Relaxed structures: ScBi2FeO6

Biaxial strain was applied to ScBi2FeO6 in the (0001) plane. Positive strain is tensile. The atoms and the rest of the lattice relaxed, so that the only stress is the imposed one.

ScBi2FeO6 (R3), -1% biaxial strain in the (0001) plane, spin-polarized, relaxed in PBEsol (VASP):
{"group": "R3", "cell": {"a": 5.587, "c": 14.201}, "sites": [["Bi", "3a", 0, 0, 0.0012], ["Bi", "3a", 0, 0, 0.4991], ["Fe", "3a", 0, 0, 0.2781], ["O", "9b", 0.0134, 0.5857, 0.5491], ["O", "9b", 0.0258, 0.4287, 0.0469], ["Sc", "3a", 0, 0, 0.7796]]}

ScBi2FeO6 (R3), -0.5% biaxial strain in the (0001) plane, spin-polarized, relaxed in PBEsol (VASP):
{"group": "R3", "cell": {"a": 5.615, "c": 14.134}, "sites": [["Bi", "3a", 0, 0, 0.0013], ["Bi", "3a", 0, 0, 0.499], ["Fe", "3a", 0, 0, 0.2777], ["O", "9b", 0.0137, 0.5856, 0.5492], ["O", "9b", 0.0262, 0.4287, 0.0471], ["Sc", "3a", 0, 0, 0.7793]]}

ScBi2FeO6 (R3), +0.5% biaxial strain in the (0001) plane, spin-polarized, relaxed in PBEsol (VASP):
{"group": "R3", "cell": {"a": 5.672, "c": 14.009}, "sites": [["Bi", "3a", 0, 0, 0.0015], ["Bi", "3a", 0, 0, 0.4986], ["Fe", "3a", 0, 0, 0.2767], ["O", "9b", 0.0144, 0.5853, 0.5494], ["O", "9b", 0.0269, 0.4289, 0.0474], ["Sc", "3a", 0, 0, 0.7787]]}

ScBi2FeO6 (R3), +1% biaxial strain in the (0001) plane, spin-polarized, relaxed in PBEsol (VASP):
{"group": "R3", "cell": {"a": 5.7, "c": 13.951}, "sites": [["Bi", "3a", 0, 0, 0.5017], ["Bi", "3a", 0, 0, 0.9984], ["Fe", "3a", 0, 0, 0.7237], ["O", "9b", 0.0958, 0.3605, 0.2857], ["O", "9b", 0.0964, 0.7483, 0.7838], ["Sc", "3a", 0, 0, 0.2216]]}

ScBi2FeO6 (R3), +1% biaxial strain in the (0001) plane, other dimensions held, spin-polarized, relaxed in PBEsol (VASP):
{"group": "R3", "cell": {"a": 5.7, "c": 14.071}, "sites": [["Bi", "3a", 0, 0, 0.0004], ["Bi", "3a", 0, 0, 0.4971], ["Fe", "3a", 0, 0, 0.2764], ["O", "9b", 0.0145, 0.5839, 0.5499], ["O", "9b", 0.0267, 0.4296, 0.0479], ["Sc", "3a", 0, 0, 0.7787]]}
